Monoclinic Ta2VMnCo2 from first principles

Ta2VMnCo2 was built from Ta2VFe3 (R-3m) by replacing 66.7% of the Fe by Co in an ordered pattern, then replacing Fe by Mn.

Method
r2SCAN: meta-GGA DFT (our DFT code), gave the structure
PBEsol: plane-wave DFT (our DFT code), relaxed for itself
PBEsol+SOC: plane-wave DFT (VASP), at the r2SCAN geometry

Computing times, on virtual CPUs of a shared AMD EPYC server
Method | k-points | One run
r2SCAN (our DFT code) | 9×9×9 | 1.9 min on 2 CPUs
PBEsol (our DFT code) | 9×9×9 | 2 min on 1 CPU
PBEsol+SOC (VASP) | 9×9×9 | not given
r2SCAN+rVV10 (our DFT code) | 9×9×9 | 72 s on 2 CPUs
TASK (VASP) | 9×9×9 | not given
One run is the wall time to compute the 6-atom cell from scratch, at fixed geometry with those k-points, plus any analysis of its bands, orbitals and charges, which differs between methods.

r2SCAN tends to overstate a metal's moments. The formation energy's elemental references include antiferromagnetic fcc Mn. Bulk Ta2VMnCo2 was computed with parallel spins. At its relaxed geometry under PBEsol, one antiparallel start ends within 15 meV per magnetic atom, so the true order is left open. That test may not hold for r2SCAN, which finds much larger moments.

Structure
data_Ta2VMnCo2
_symmetry_space_group_name_H-M 'C2/m'
_symmetry_Int_Tables_number 12
_cell_length_a 8.262
_cell_length_b 4.942
_cell_length_c 4.766
_cell_angle_alpha 90
_cell_angle_beta 124.27
_cell_angle_gamma 90
loop_
_atom_site_label
_atom_site_fract_x
_atom_site_fract_y
_atom_site_fract_z
V1 0 0 0
Co1 0.25 0.25 0
Mn1 0 0 0.5
Ta1 0.3735 0 0.6256

Properties
Property | Method and value
Formation energy (eV/atom) | PBEsol gives −0.284
Spin moment per atom (μB) | PBEsol gives 0.15, PBEsol+SOC gives 0.23
Volume per atom (Å³) | PBEsol gives 12.90
Bulk modulus (GPa) | PBEsol gives 249

The hybrid HSE06 in our DFT code has no result, as its electronic state failed the program's own checks. The hybrid HSEsol in our DFT code has no result, as its electronic state failed the program's own checks.

Stability
At 0 K, r2SCAN finds no imaginary vibration at the zone centre.